Relaxed structures: MgHgS2

Hydrostatic pressure was applied to MgHgS2. The atoms and the lattice relaxed at each pressure.

MgHgS2 (R3m), at 1 GPa, relaxed in r2SCAN (VASP):
{"group": "R3m", "cell": {"a": 4.086, "c": 19.836}, "sites": [["Hg", "3a", 0, 0, 0.4964], ["Mg", "3a", 0, 0, 0.0001], ["S", "3a", 0, 0, 0.3679], ["S", "3a", 0, 0, 0.8774]]}

MgHgS2 (R3m), at 1 GPa, relaxed in PBEsol (VASP):
{"group": "R3m", "cell": {"a": 4.076, "c": 19.652}, "sites": [["Hg", "3a", 0, 0, 0.503], ["Mg", "3a", 0, 0, 0.9997], ["S", "3a", 0, 0, 0.1236], ["S", "3a", 0, 0, 0.6319]]}

MgHgS2 (R3m), at 1 GPa, relaxed in WC (GPAW):
{"group": "R3m", "cell": {"a": 4.081, "c": 19.687}, "sites": [["Hg", "3a", 0, 0, 0.4969], ["Mg", "3a", 0, 0, 0.0003], ["S", "3a", 0, 0, 0.368], ["S", "3a", 0, 0, 0.8766]]}

MgHgS2 (R3m), at 2 GPa, relaxed in r2SCAN (VASP):
{"group": "R3m", "cell": {"a": 4.066, "c": 19.728}, "sites": [["Hg", "3a", 0, 0, 0.5037], ["Mg", "3a", 0, 0, 0.9998], ["S", "3a", 0, 0, 0.1225], ["S", "3a", 0, 0, 0.6323]]}

MgHgS2 (R3m), at 2 GPa, relaxed in PBEsol (VASP):
{"group": "R3m", "cell": {"a": 4.057, "c": 19.532}, "sites": [["Hg", "3a", 0, 0, 0.4969], ["Mg", "3a", 0, 0, 0.0005], ["S", "3a", 0, 0, 0.3679], ["S", "3a", 0, 0, 0.8765]]}

MgHgS2 (R3m), at 2 GPa, relaxed in WC (GPAW):
{"group": "R3m", "cell": {"a": 4.062, "c": 19.568}, "sites": [["Hg", "3a", 0, 0, 0.4968], ["Mg", "3a", 0, 0, 0.0005], ["S", "3a", 0, 0, 0.3678], ["S", "3a", 0, 0, 0.8767]]}

MgHgS2 (R3m), at 3 GPa, relaxed in r2SCAN (VASP):
{"group": "R3m", "cell": {"a": 4.047, "c": 19.625}, "sites": [["Hg", "3a", 0, 0, 0.4962], ["Mg", "3a", 0, 0, 0.0004], ["S", "3a", 0, 0, 0.3676], ["S", "3a", 0, 0, 0.8776]]}

MgHgS2 (R3m), at 3 GPa, relaxed in PBEsol (VASP):
{"group": "R3m", "cell": {"a": 4.04, "c": 19.416}, "sites": [["Hg", "3a", 0, 0, 0.4969], ["Mg", "3a", 0, 0, 0.0007], ["S", "3a", 0, 0, 0.3676], ["S", "3a", 0, 0, 0.8766]]}

MgHgS2 (R3m), at 3 GPa, relaxed in WC (GPAW):
{"group": "R3m", "cell": {"a": 4.044, "c": 19.453}, "sites": [["Hg", "3a", 0, 0, 0.5032], ["Mg", "3a", 0, 0, 0.9993], ["S", "3a", 0, 0, 0.1232], ["S", "3a", 0, 0, 0.6325]]}

MgHgS2 (R3m), at 4 GPa, relaxed in r2SCAN (VASP):
{"group": "R3m", "cell": {"a": 4.03, "c": 19.528}, "sites": [["Hg", "3a", 0, 0, 0.5038], ["Mg", "3a", 0, 0, 0.9995], ["S", "3a", 0, 0, 0.1223], ["S", "3a", 0, 0, 0.6326]]}

MgHgS2 (R3m), at 4 GPa, relaxed in PBEsol (VASP):
{"group": "R3m", "cell": {"a": 4.024, "c": 19.304}, "sites": [["Hg", "3a", 0, 0, 0.4969], ["Mg", "3a", 0, 0, 0.0009], ["S", "3a", 0, 0, 0.3674], ["S", "3a", 0, 0, 0.8767]]}

MgHgS2 (R3m), at 4 GPa, relaxed in WC (GPAW):
{"group": "R3m", "cell": {"a": 4.028, "c": 19.34}, "sites": [["Hg", "3a", 0, 0, 0.5032], ["Mg", "3a", 0, 0, 0.9991], ["S", "3a", 0, 0, 0.1231], ["S", "3a", 0, 0, 0.6327]]}
